Ag3SbO4 (P-43n)

This crystal was derived from Ag3PO4 (P-43n) by replacing P by Sb.

How was it computed?
Quantum ESPRESSO relaxed the cell in PBE, with SPMS 1.0 norm-conserving PBE pseudopotentials, cutoffs of 80 Ry for the orbitals and 320 Ry for the density, and Gaussian smearing of 0.1 eV. That geometry also served for rSCAN (VASP). A copy was also relaxed with the machine-learned potential SevenNet-l3i5.

Computing times, on virtual CPUs of a shared server
Method | k-points | One run
PBE (Quantum ESPRESSO) | 5×5×5 | 2.2 min on 8 CPUs
rSCAN (VASP) | 5×5×5 | not given
SevenNet-l3i5 | n/a | under 1 s on 1 CPU
One run is the wall time to compute the 16-atom cell from scratch, at fixed geometry with those k-points, plus any analysis of its bands, orbitals and charges, which differs between methods.

The density of states is a broadened average over interpolated bands, and can be 20% or more from the value at the Fermi level itself. The orbitals' densities at the program's own Fermi level add up to more than the PBE density of states. Two such values in three are over 10% too low, and some by half.

What does the calculation predict?
Property | PBE | SevenNet-l3i5 | rSCAN
Formation energy (eV/atom) | −0.493 | −0.550 | n/a
Volume per atom (Å³) | 15.97 | 15.98 | n/a
Density of states within 0.4 eV of E_F (states/eV per atom) | 0.17 | n/a | 0.13

It has no band gap in PBE, and the states at the Fermi level are mainly O p and Ag d. In VASP, PBE gives a formation energy of −0.554 eV/atom.

What is known of its stability?
At 0 K, SevenNet-l3i5 finds a vibration that is very soft or unstable.

Where are the atoms?
The crystal is cubic (P-43n). Its primitive cell in POSCAR format:
Ag3SbO4
1.0
6.3461 0 0
0 6.3461 0
0 0 6.3461
O Sb Ag
8 2 6
Direct
0.8245 0.8245 0.8245
0.6755 0.3245 0.6755
0.3245 0.6755 0.6755
0.6755 0.6755 0.3245
0.3245 0.3245 0.3245
0.1755 0.1755 0.8245
0.1755 0.8245 0.1755
0.8245 0.1755 0.1755
0.5 0.5 0.5
0 0 0
0 0.5 0.25
0 0.5 0.75
0.75 0 0.5
0.5 0.25 0
0.25 0 0.5
0.5 0.75 0